Relaxed structures: MoSe2

In MoSe2, one Mo atom in 8 was replaced by Zr, Sn or Hf. All runs used one cell of 24 atoms, in which the atoms and the lattice relaxed.

Zr substituting for Mo in MoSe2 (P63/mmc), 1 in 8, relaxed in r2SCAN+D3(BJ):
{"group": "P-6m2", "cell": {"a": 6.704, "c": 12.874}, "sites": [["Mo", "1f", "2/3", "1/3", 0.5], ["Mo", "3j", 0.0092, 0.5046, 0], ["Mo", "3k", 0.1667, 0.3334, 0.5], ["Se", "2g", 0, 0, 0.3729], ["Se", "2i", "2/3", "1/3", 0.124], ["Se", "6n", 0.0001, 0.5, 0.3728], ["Se", "6n", 0.1717, 0.3434, 0.1319], ["Zr", "1a", 0, 0, 0]]}

Zr substituting for Mo in MoSe2 (P63/mmc), 1 in 8, relaxed in rVV10:
{"group": "P-6m2", "cell": {"a": 6.809, "c": 13.007}, "sites": [["Mo", "1f", "2/3", "1/3", 0.5], ["Mo", "3j", 0.0088, 0.5044, 0], ["Mo", "3k", 0.1667, 0.3334, 0.5], ["Se", "2g", 0, 0, 0.3717], ["Se", "2i", "2/3", "1/3", 0.1253], ["Se", "6n", 0, 0.5, 0.3716], ["Se", "6n", 0.1714, 0.3428, 0.133], ["Zr", "1a", 0, 0, 0]]}

Sn substituting for Mo in MoSe2 (P63/mmc), 1 in 8, spin-polarized, relaxed in r2SCAN+D3(BJ):
{"group": "P-6m2", "cell": {"a": 6.761, "c": 12.898}, "sites": [["Mo", "1f", "2/3", "1/3", 0.5], ["Mo", "3j", 0.0091, 0.5045, 0], ["Mo", "3k", 0.1668, 0.3335, 0.5], ["Se", "2g", 0, 0, 0.3737], ["Se", "2i", "2/3", "1/3", 0.1231], ["Se", "6n", 0.175, 0.35, 0.132], ["Se", "6n", 0.5001, 0.0002, 0.3736], ["Sn", "1a", 0, 0, 0]]}

Sn substituting for Mo in MoSe2 (P63/mmc), 1 in 8, spin-polarized, relaxed in rVV10 (doubtful):
{"group": "P-6m2", "cell": {"a": 6.887, "c": 12.947}, "sites": [["Mo", "1f", "2/3", "1/3", 0.5], ["Mo", "3j", 0.0063, 0.5031, 0], ["Mo", "3k", 0.1667, 0.3335, 0.5], ["Se", "2g", 0, 0, 0.372], ["Se", "2i", "2/3", "1/3", 0.1255], ["Se", "6n", 0.1764, 0.3527, 0.1333], ["Se", "6n", 0.5001, 0.0002, 0.372], ["Sn", "1a", 0, 0, 0]]}

Hf substituting for Mo in MoSe2 (P63/mmc), 1 in 8, relaxed in r2SCAN+D3(BJ):
{"group": "P-6m2", "cell": {"a": 6.696, "c": 12.881}, "sites": [["Hf", "1a", 0, 0, 0], ["Mo", "1f", "2/3", "1/3", 0.5], ["Mo", "3j", 0.007, 0.5035, 0], ["Mo", "3k", 0.1667, 0.3334, 0.5], ["Se", "2g", 0, 0, 0.3729], ["Se", "2i", "2/3", "1/3", 0.1248], ["Se", "6n", 0.0001, 0.5, 0.3728], ["Se", "6n", 0.1707, 0.3414, 0.131]]}

Hf substituting for Mo in MoSe2 (P63/mmc), 1 in 8, relaxed in rVV10:
{"group": "P-6m2", "cell": {"a": 6.802, "c": 13.012}, "sites": [["Hf", "1a", 0, 0, 0], ["Mo", "1f", "2/3", "1/3", 0.5], ["Mo", "3j", 0.0068, 0.5034, 0], ["Mo", "3k", 0.1667, 0.3334, 0.5], ["Se", "2g", 0, 0, 0.3717], ["Se", "2i", "2/3", "1/3", 0.126], ["Se", "6n", 0.0001, 0.5, 0.3716], ["Se", "6n", 0.1706, 0.3412, 0.1322]]}
